Sb6SeS5 (P1)

Sb6SeS5 was derived from SbSe (Imm2) by replacing 83.3% of the Se by S in an ordered pattern.

How was it computed?
rev-vdW-DF2: plane-wave DFT (VASP), gave the structure
HSE06+D3(BJ): hybrid DFT (VASP), at the rev-vdW-DF2 geometry

Computing times, on virtual CPUs of a shared Intel Xeon server
Method | k-points | One run
rev-vdW-DF2 (VASP) | 6×6×4 | 94 s on 6 CPUs
r2SCAN+D3(BJ) (VASP) | 6×6×4 | 4.6 min on 6 CPUs
OFR2 (VASP) | 6×6×4 | 2.1 min on 6 CPUs
HSE06+D3(BJ) (VASP) | 6×6×4 | 34 min on 16 CPUs
One run is the wall time to compute the 12-atom cell from scratch, at fixed geometry with those k-points, plus any analysis of its bands, orbitals and charges, which differs between methods. HSE06+D3(BJ) (VASP) takes its exact exchange from every second k-point along each axis.

The formation energy's elemental references include the S8 molecule. HSE06+D3(BJ) tends to make a metal's bands too wide and its moments too large, so a GGA is often nearer to measurement. The density of states is a broadened average over interpolated bands, and can be 20% or more from the value at the Fermi level itself.

Where are the atoms?
The crystal is triclinic (P1). Its primitive cell in POSCAR format:
Sb6SeS5
1.0
4.0312 3.8531 0.0115
1.999 1.9235 -6.907
-4.0061 7.6796 -0.0064
S Se Sb
5 1 6
Direct
0.307 0.2744 0.0267
0.6416 0.2734 0.3602
0.9727 0.2759 0.6942
0.2537 0.7278 0.6895
0.5803 0.7264 0.0262
0.9363 0.7113 0.355
0.1122 0.7845 0.9964
0.4317 0.7858 0.3325
0.7769 0.7844 0.6742
0.2238 0.2187 0.3338
0.5588 0.2187 0.6674
0.8915 0.2189 0.0006

What is known of its stability?
Its rev-vdW-DF2 energy of mixing from SbSe and SbS in the Imm2 structure is +3 meV/atom.

What does the calculation predict?
Property | Method and value
Formation energy (eV/atom) | rev-vdW-DF2 gives −0.201
Volume per atom (Å³) | rev-vdW-DF2 gives 26.73
Density of states within 0.4 eV of E_F (states/eV per atom) | rev-vdW-DF2 gives 0.15, HSE06+D3(BJ) gives 0.07

It has no band gap in rev-vdW-DF2, and the states at the Fermi level are mainly Sb p and S p. It has none in HSE06+D3(BJ) either. With 9×9×5 k-points in place of 6×6×4, rev-vdW-DF2 gives a density of states within 0.4 eV of E_F of 0.17 states/eV per atom.